Computed properties of Nb4ZnAlC2 (P-6m2)

The starting structure is a calculated one from the Open Quantum Materials Database.

Method
Structure relaxed by PBEsol in a DFT program. Relaxed separately: the hybrid HSE06, the machine-learned potential SevenNet-0 and the hybrid HSEsol.

Computing times, on virtual CPUs of a shared AMD EPYC server
Method | k-points | One run
PBEsol | 13×13×3 | 22 s on 1 CPU
r2SCAN | 13×13×3 | 51 s on 1 CPU
HSE06 | 11×11×3 | 31 s on 6 CPUs
HSEsol | 11×11×3 | 44 s on 4 CPUs
SevenNet-0 | n/a | under 1 s on 1 CPU
PBEsol+DMFT (w2dynamics) | 16×16×4 | not given
One run is the wall time to compute the 8-atom cell from scratch, at fixed geometry with those k-points, plus any analysis of its bands, orbitals and charges, which differs between methods. DMFT's k-points and times are for primitive cells, which can have fewer atoms, and one run covers its bands and all the iterations of its loop.

The formation energy's elemental references include diamond-cubic C. HSE06 tends to make a metal's bands too wide and its moments too large, so a GGA is often nearer to measurement. HSEsol tends to make a metal's bands too wide and its moments too large, so a GGA is often nearer to measurement. HSEsol is HSE06's screened hybrid on PBEsol in place of PBE. The density of states is a broadened average over interpolated bands, and can be 20% or more from the value at the Fermi level itself.

Structure
The crystal is hexagonal (P-6m2). Its primitive cell in fractional coordinates:
a, b, c = 3.115, 3.115, 13.653 Å; α, β, γ = 90°, 90°, 120°
C 0.6667 0.3333 0.2467
C 0.6667 0.3333 0.7533
Al 0.3333 0.6667 0.5
Zn 0 0 0
Nb 0 0 0.3362
Nb 0 0 0.6638
Nb 0.3333 0.6667 0.1603
Nb 0.3333 0.6667 0.8397

Stability
At 0 K, PBEsol finds an imaginary vibration in a supercell of 576 atoms, which may only come from too few k-points.

Properties
Property | Method and value
Formation energy (eV/atom) | PBEsol gives −0.502, HSE06 gives −0.577, SevenNet-0 gives −0.485
Volume per atom (Å³) | PBEsol gives 14.34, HSE06 gives 14.48, SevenNet-0 gives 14.84, HSEsol gives 14.22
Bulk modulus (GPa) | PBEsol gives 176, SevenNet-0 gives 145
Density of states at E_F (states/eV per atom) | PBEsol gives 0.45, HSE06 gives 0.36, HSEsol gives 0.36
Shear modulus (GPa) | PBEsol gives 105, SevenNet-0 gives 49
Debye temperature from elasticity (K) | PBEsol gives 525, SevenNet-0 gives 364
Highest phonon at Γ (cm⁻¹) | PBEsol gives 664, SevenNet-0 gives 613

It has no band gap in PBEsol, and the states at the Fermi level are mainly Nb d. It has none in HSE06 or HSEsol either. Dynamical mean-field theory (PBEsol+DMFT in w2dynamics; U = 3 eV and J = 0.48 eV on Nb d) describes the paramagnet at 600 K. Such results depend on U and J. The paramagnet is a Fermi liquid. It has a mass enhancement of 1.1 and no large unscreened d moment.